Monoclinic CuFeOS from first principles

CuFeOS was derived from CuCrOS (R3m; itself made from MnO by substitution) by replacing Cr by Fe.

How was it computed?
The geometry is from PBEsol (VASP, 520 eV cutoff) under symmetry constraints. Values from the machine-learned potential PET-OMat-S follow a separate relaxation.

Computing times, on virtual CPUs of a shared server
Method | k-points | One run
PBEsol (VASP) | 7×12×7 | 3.4 min on 8 CPUs
PET-OMat-S | n/a | under 1 s on 1 CPU
One run is the wall time to compute the 8-atom cell from scratch, at fixed geometry with those k-points, plus any analysis of its bands, orbitals and charges, which differs between methods.

To within 0.02 Å, the relaxed crystal has the higher symmetry Cm. In a test of crystals so near a higher symmetry, about one in twenty had stopped over 1 meV per atom short of its minimum. The density of states is a broadened average over interpolated bands, and can be 20% or more from the value at the Fermi level itself. The formation energy's elemental references include the S8 molecule. Bulk CuFeOS was computed with one antiparallel order, which can lower its symmetry. At its relaxed geometry under PBEsol, the parallel order ends about 215 meV per magnetic atom higher, and no other order was tried.

Where are the atoms?
The crystal is monoclinic, Pm (No. 6), with a = 5.631 Å, b = 2.975 Å, c = 6.130 Å, β = 95.3°. Its sites are O 1a (0.322, 0, 0.872), 1b (0.322, 1/2, 0.373); S 1b (0.757, 1/2, 0.659), 1a (0.756, 0, 0.159); Fe 1b (0.438, 1/2, 0.085), 1a (0.438, 0, 0.585); Cu 1a (0.983, 0, 0.884), 1b (0.983, 1/2, 0.383).

What is known of its stability?
At 0 K, PET-OMat-S finds it unstable against strain.

What does the calculation predict?
Property | PBEsol | PET-OMat-S
Formation energy (eV/atom) | −0.550 | n/a
Volume per atom (Å³) | 12.78 | 14.58
Density of states within 0.4 eV of E_F (states/eV per atom) | 0.52 | n/a

It has no band gap in PBEsol, and the states at the Fermi level are mainly Fe d.